Relaxed structures: SnGe3

One point defect at a time was put into SnGe3: Ge vacancy (next to 4 Ge); Sn vacancy; H interstitial. The perfect cell has 36 atoms. Its lattice was held, and the atoms relaxed.

A neutral Ge vacancy (next to 4 Ge) in SnGe3 (P3m1), 36-atom cell, relaxed in r2SCAN:
{"group": "R3m", "cell": {"a": 12.487, "c": 20.651}, "sites": [["Ge", "3a", 0, 0, 0.2483], ["Ge", "3a", 0, 0, 0.3674], ["Ge", "3a", 0, 0, 0.5799], ["Ge", "3a", 0, 0, 0.6995], ["Ge", "3a", 0, 0, 0.9246], ["Ge", "9b", 0.2189, 0.1094, 0.8777], ["Ge", "9b", 0.2197, 0.1099, 0.2065], ["Ge", "9b", 0.2221, 0.4442, 0.2093], ["Ge", "18c", 0.0011, 0.3338, 0.9131], ["Ge", "18c", 0.0085, 0.3396, 0.7002], ["Sn", "9b", 0.1837, 0.0918, 0.0753], ["Sn", "9b", 0.2211, 0.1106, 0.748], ["Sn", "9b", 0.2215, 0.4429, 0.0801]]}

A neutral Ge vacancy (next to 4 Ge) in SnGe3 (P3m1), 36-atom cell, relaxed in PBEsol:
{"group": "R3m", "cell": {"a": 12.461, "c": 20.621}, "sites": [["Ge", "3a", 0, 0, 0.2474], ["Ge", "3a", 0, 0, 0.3668], ["Ge", "3a", 0, 0, 0.5797], ["Ge", "3a", 0, 0, 0.6994], ["Ge", "3a", 0, 0, 0.9306], ["Ge", "9b", 0.217, 0.1085, 0.8787], ["Ge", "9b", 0.2197, 0.1098, 0.2053], ["Ge", "9b", 0.2221, 0.4441, 0.2093], ["Ge", "18c", 0.0014, 0.3338, 0.9129], ["Ge", "18c", 0.0097, 0.3394, 0.7002], ["Sn", "9b", 0.1772, 0.0886, 0.0737], ["Sn", "9b", 0.2211, 0.4422, 0.0801], ["Sn", "9b", 0.2215, 0.1107, 0.7489]]}

A neutral Sn vacancy in SnGe3 (P3m1), 36-atom cell, relaxed in r2SCAN:
{"group": "R3m", "cell": {"a": 12.487, "c": 20.651}, "sites": [["Ge", "3a", 0, 0, 0.0891], ["Ge", "3a", 0, 0, 0.4274], ["Ge", "3a", 0, 0, 0.7594], ["Ge", "9b", 0.0861, 0.1722, 0.9242], ["Ge", "9b", 0.1092, 0.2184, 0.803], ["Ge", "9b", 0.1094, 0.5547, 0.2513], ["Ge", "9b", 0.1107, 0.2213, 0.1306], ["Ge", "9b", 0.1107, 0.5554, 0.1315], ["Ge", "9b", 0.1108, 0.5554, 0.9178], ["Ge", "18c", 0.0008, 0.3318, 0.7611], ["Sn", "3a", 0, 0, 0.2986], ["Sn", "3a", 0, 0, 0.6315], ["Sn", "18c", 0.003, 0.3243, 0.9644]]}

A neutral Sn vacancy in SnGe3 (P3m1), 36-atom cell, relaxed in PBEsol:
{"group": "R3m", "cell": {"a": 12.461, "c": 20.621}, "sites": [["Ge", "3a", 0, 0, 0.0769], ["Ge", "3a", 0, 0, 0.4279], ["Ge", "3a", 0, 0, 0.7597], ["Ge", "9b", 0.0805, 0.1609, 0.9256], ["Ge", "9b", 0.1077, 0.5538, 0.2512], ["Ge", "9b", 0.1081, 0.2161, 0.1298], ["Ge", "9b", 0.109, 0.218, 0.8042], ["Ge", "9b", 0.1098, 0.5549, 0.917], ["Ge", "9b", 0.1101, 0.5551, 0.1313], ["Ge", "18c", 0.0001, 0.3355, 0.4285], ["Sn", "3a", 0, 0, 0.299], ["Sn", "3a", 0, 0, 0.6317], ["Sn", "18c", 0.0056, 0.3239, 0.965]]}

A neutral H interstitial in SnGe3 (P3m1), 36-atom cell, relaxed in r2SCAN:
37
Lattice="6.2435 -3.6047 6.8837 0 -7.2094 -6.8837 6.2435 3.6047 -6.8837" pbc="T T T"
Ge 8.375 -4.784 -10.87
Ge 4.2 -4.815 -10.82
Ge 6.227 -1.184 -10.848
Ge 6.626 -6.216 -7.339
Ge 1.995 -6.001 -7.227
Ge 10.447 -6.015 -7.219
Ge 8.324 -2.407 -7.213
Ge 4.124 -2.313 -7.227
Ge 6.265 1.202 -7.206
H 5.216 -5.402 -6.852
Ge 8.432 -4.797 -6.426
Ge 6.248 -1.208 -6.443
Ge 3.808 -4.589 -6.318
Ge 6.26 -8.391 -3.968
Ge 8.327 -4.811 -3.968
Ge 2.069 -1.176 -3.964
Ge 6.26 -1.237 -3.986
Ge 10.417 -1.195 -3.979
Ge 4.094 -4.754 -3.899
Sn 6.319 1.171 -3.07
Sn 2.04 -6.009 -2.975
Sn 6.217 -5.98 -3.033
Sn 10.399 -6.011 -2.994
Sn 8.348 -2.406 -2.998
Sn 4.154 -2.347 -2.975
Ge 6.236 -5.991 -0.356
Ge 4.176 -2.381 -0.329
Ge 8.362 -2.416 -0.336
Ge 6.222 -8.388 0.448
Ge 4.159 -4.791 0.432
Ge 8.305 -4.78 0.448
Ge 2.1 -1.183 0.441
Ge 6.301 -1.28 0.457
Ge 10.43 -1.203 0.465
Sn 6.246 -5.997 3.899
Sn 4.188 -2.403 3.885
Sn 8.335 -2.376 3.89

A neutral H interstitial in SnGe3 (P3m1), 36-atom cell, relaxed in PBEsol:
37
Lattice="6.2306 -3.5972 6.8735 0 -7.1945 -6.8735 6.2306 3.5972 -6.8735" pbc="T T T"
Ge 8.361 -4.773 -10.857
Ge 4.193 -4.806 -10.806
Ge 6.213 -1.18 -10.836
Ge 6.625 -6.211 -7.331
Ge 1.988 -5.996 -7.22
Ge 10.426 -6.004 -7.206
Ge 8.308 -2.399 -7.201
Ge 4.121 -2.301 -7.22
Ge 6.25 1.201 -7.191
H 5.207 -5.392 -6.846
Ge 8.418 -4.779 -6.415
Ge 6.237 -1.203 -6.437
Ge 3.791 -4.574 -6.311
Ge 6.245 -8.372 -3.961
Ge 8.307 -4.8 -3.961
Ge 2.062 -1.174 -3.963
Ge 6.249 -1.238 -3.983
Ge 10.396 -1.193 -3.978
Ge 4.082 -4.742 -3.893
Sn 6.308 1.167 -3.064
Sn 2.032 -5.998 -2.965
Sn 6.2 -5.965 -3.022
Sn 10.377 -5.999 -2.988
Sn 8.333 -2.4 -2.986
Sn 4.144 -2.339 -2.965
Ge 6.224 -5.979 -0.357
Ge 4.166 -2.379 -0.327
Ge 8.347 -2.41 -0.332
Ge 6.211 -8.368 0.443
Ge 4.152 -4.782 0.426
Ge 8.286 -4.773 0.443
Ge 2.094 -1.183 0.436
Ge 6.282 -1.285 0.458
Ge 10.408 -1.2 0.464
Sn 6.233 -5.984 3.901
Sn 4.179 -2.4 3.887
Sn 8.318 -2.371 3.886
